Tetragonal V5Ir4Pt from first principles

The starting structure is a calculated one from the Alexandria database (agm003639089).

How was it computed?
Our DFT code relaxed the cell in r2SCAN, with our DFT code's soft PAW datasets, plane waves to 500 eV, Gaussian smearing of 0.1 eV. That geometry also served for the hybrid HSE06 (our DFT code). A copy was also relaxed with PBEsol (our DFT code) and the machine-learned potential SevenNet-l3i5.

Computing times, on virtual CPUs of a shared AMD EPYC server
Method | k-points | One run
r2SCAN (our DFT code) | 11×11×2 | 58 s on 1 CPU
r2SCAN (VASP) | 11×11×2 | not given
PBEsol (our DFT code) | 11×11×2 | 33 s on 1 CPU
HSE06 (our DFT code) | 10×10×2 | 36 s on 6 CPUs
SevenNet-l3i5 | n/a | under 1 s on 1 CPU
One run is the wall time to compute the 10-atom cell from scratch, at fixed geometry with those k-points, plus any analysis of its bands, orbitals and charges, which differs between methods.

HSE06 tends to make a metal's bands too wide and its moments too large, so a GGA is often nearer to measurement. The density of states is a broadened average over interpolated bands, and can be 20% or more from the value at the Fermi level itself.

Where are the atoms?
The crystal is tetragonal (P4/mmm). Its primitive cell in POSCAR format:
V5Ir4Pt
1.0
2.7265 0 0
0 2.7265 0
0 0 18.4583
V Ir Pt
5 4 1
Direct
0 0 0
0 0 0.1979
0 0 0.8021
0 0 0.3952
0 0 0.6048
0.5 0.5 0.0988
0.5 0.5 0.9012
0.5 0.5 0.2975
0.5 0.5 0.7025
0.5 0.5 0.5

What does the calculation predict?
Property | r2SCAN | HSE06 | PBEsol | SevenNet-l3i5
Formation energy (eV/atom) | −0.571 | n/a | −0.521 | −0.511
Volume per atom (Å³) | 13.72 | n/a | 13.52 | 14.06
Bulk modulus (GPa) | n/a | n/a | 293 | 266
Density of states at E_F (states/eV per atom) | 0.99 | 0.75 | 1.03 | n/a
Shear modulus (GPa) | n/a | n/a | 137 | 98
Debye temperature from elasticity (K) | n/a | n/a | 422 | 361
Highest phonon at Γ (cm⁻¹) | n/a | n/a | 301 | 269

It has no band gap in r2SCAN, and the states at the Fermi level are mainly V d and Ir d. It has none in HSE06 either.

What is known of its stability?
At 0 K, PBEsol finds no imaginary vibration at the zone centre.